Relaxed structures: Ga4TeSe2S

In Ga4TeSe2S, every Ga atom was replaced by Al or In. Each began in the structure of Ga4TeSe2S, and the atoms and the lattice relaxed within its symmetry.

Ga4TeSe2S (P3m1), relaxed in PBE+D3(BJ) (VASP):
{"group": "P3m1", "cell": {"a": 3.813, "c": 15.839}, "sites": [["Ga", "1a", 0, 0, 0.0834], ["Ga", "1a", 0, 0, 0.929], ["Ga", "1c", "2/3", "1/3", 0.4104], ["Ga", "1c", "2/3", "1/3", 0.5645], ["S", "1b", "1/3", "2/3", 0.3482], ["Se", "1c", "2/3", "1/3", 0.1562], ["Se", "1c", "2/3", "1/3", 0.8554], ["Te", "1b", "1/3", "2/3", 0.6529]]}

Al4TeSe2S (P3m1), relaxed in PBE+D3(BJ) (VASP):
{"group": "P3m1", "cell": {"a": 3.771, "c": 16.276}, "sites": [["Al", "1a", 0, 0, 0.0851], ["Al", "1a", 0, 0, 0.9278], ["Al", "1c", "2/3", "1/3", 0.4079], ["Al", "1c", "2/3", "1/3", 0.5648], ["S", "1b", "1/3", "2/3", 0.349], ["Se", "1c", "2/3", "1/3", 0.1558], ["Se", "1c", "2/3", "1/3", 0.8568], ["Te", "1b", "1/3", "2/3", 0.6528]]}

Al4TeSe2S (P3m1), held on the lattice of Ga4TeSe2S, relaxed in PBE+D3(BJ) (VASP):
{"group": "P3m1", "cell": {"a": 3.813, "c": 15.839}, "sites": [["Al", "1a", 0, 0, 0.0875], ["Al", "1a", 0, 0, 0.9265], ["Al", "1c", "2/3", "1/3", 0.4052], ["Al", "1c", "2/3", "1/3", 0.5658], ["S", "1b", "1/3", "2/3", 0.3468], ["Se", "1c", "2/3", "1/3", 0.1584], ["Se", "1c", "2/3", "1/3", 0.8553], ["Te", "1b", "1/3", "2/3", 0.6545]]}
